Computed properties of ScLi2Sb (P4/mmm)

ScLi2Sb was built from ScAg2Sb (P4/mmm) by replacing Ag by Li.

We optimised the atoms and lattice with plane-wave PBEsol in our DFT code, keeping the symmetry. For comparison we relaxed it with the machine-learned potential PET-OMAD-S.

Computing times, on virtual CPUs of a shared AMD EPYC server
Method | k-points | One run
PBEsol (our DFT code) | 9×9×8 | 18 s on 1 CPU
r2SCAN (our DFT code) | 9×9×8 | 18 s on 1 CPU
OFR2 (VASP) | 9×9×8 | not given
HSE06 (our DFT code) | 7×7×7 | 30 s on 2 CPUs
PET-OMAD-S | n/a | under 1 s on 1 CPU
One run is the wall time to compute the 4-atom cell from scratch, at fixed geometry with those k-points, plus any analysis of its bands, orbitals and charges, which differs between methods.

The plasma energy is the unscreened one, from the bands' slopes on the Fermi surface, which was sampled on a fine grid of its own, and not on the k-mesh. It is not the plasmon's energy, which is shifted by transitions between bands. Among metals that have been measured, Drude fits to optical data mostly come within 10% of such values for simple and noble metals. They are up to about 40% lower for transition metals and their compounds, and lower still for strongly correlated ones. The mean over directions is a root mean square, and can be far from the value in any one direction: here the values in the basal plane and along c differ by a factor of up to 1.8. The product ρλ of resistivity and mean free path follows from the Fermi surface alone, which was sampled on a fine grid of its own, and not on the k-mesh. It assumes one mean free path λ for all electrons, and gives neither ρ nor λ by itself. The smaller it is, the less resistivity a thin film's or wire's surfaces add. As a guide to real films it is rough: among metals that have been measured, fits to resistivity against thickness match it for some, and are larger for most, at times tenfold. The mean over directions is a harmonic one, and can be far from the value in any one direction: here the values in the basal plane and along c differ by a factor of up to 2.6.

The crystal is tetragonal (P4/mmm). Its primitive cell in extended XYZ format, in Å:
4
Lattice="4.1291 0 0 0 4.1291 0 0 0 4.5664" pbc="T T T"
Sc 0 0 0
Li 0 2.065 2.283
Li 2.065 0 2.283
Sb 2.065 2.065 0

Formation energy (eV/atom): PBEsol gives −0.560, PET-OMAD-S gives −0.553
Volume per atom (Å³): PBEsol gives 19.46, PET-OMAD-S gives 19.58
Drude plasma energy (mean over directions), in eV: PBEsol gives 2.88
Resistivity times mean free path, ρλ (mean over directions), in 10⁻¹⁶ Ω m²: PBEsol gives 26.2

It has no band gap in PBEsol, and the states at the Fermi level are mainly Sc d. It has none in HSE06 either.

At 0 K, PBEsol finds an imaginary vibration in a supercell of 864 atoms, which may only come from too few k-points, though PBEsol in the program GPAW finds no imaginary vibration at the zone centre.